Computed properties of Mg6Sn2O (P-3m1)

Mg6Sn2O was built from Ca6Sn2O (P-3m1) by replacing Ca by Sr, then replacing Sr by Mg.

How was it computed?
PBEsol: plane-wave DFT (our DFT code), gave the structure
SevenNet-l3i5: machine-learned potential, relaxed for itself

Computing times, on virtual CPUs of a shared AMD EPYC server
Method | k-points | One run
PBEsol (our DFT code) | 6×6×6 | 23 s on 1 CPU
r2SCAN (our DFT code) | 6×6×6 | 28 s on 1 CPU
MS-PBEl (VASP) | 6×6×6 | not given
HSE06 (VASP) | 3×3×3 | not given
sX-LDA (VASP) | 3×3×3 | not given
SevenNet-l3i5 | n/a | under 1 s on 1 CPU
One run is the wall time to compute the 9-atom cell from scratch, at fixed geometry with those k-points, plus any analysis of its bands, orbitals and charges, which differs between methods.

The density of states is a broadened average over interpolated bands, and can be 20% or more from the value at the Fermi level itself.

Where are the atoms?
{"space_group": "P-3m1 (No. 164)", "abc_angstrom": [6.177, 6.177, 5.166], "angles": [90, 90, 120], "sites": [["O", "1a", 0, 0, 0], ["Mg", "6i", 0.1631, 0.3262, 0.2464], ["Sn", "2d", 0.6667, 0.3333, 0.2596]]}

What does the calculation predict?
Formation energy (eV/atom): PBEsol gives −0.667, SevenNet-l3i5 gives −0.653
Volume per atom (Å³): PBEsol gives 18.96, SevenNet-l3i5 gives 18.99
Bulk modulus (GPa): PBEsol gives 57, SevenNet-l3i5 gives 65
Density of states within 0.4 eV of E_F (states/eV per atom): PBEsol gives 0.27
Shear modulus (GPa): PBEsol gives 26, SevenNet-l3i5 gives 17
Debye temperature from elasticity (K): PBEsol gives 323, SevenNet-l3i5 gives 265

It has no band gap in PBEsol.

What is known of its stability?
At 0 K, PBEsol finds no imaginary vibration at the zone centre.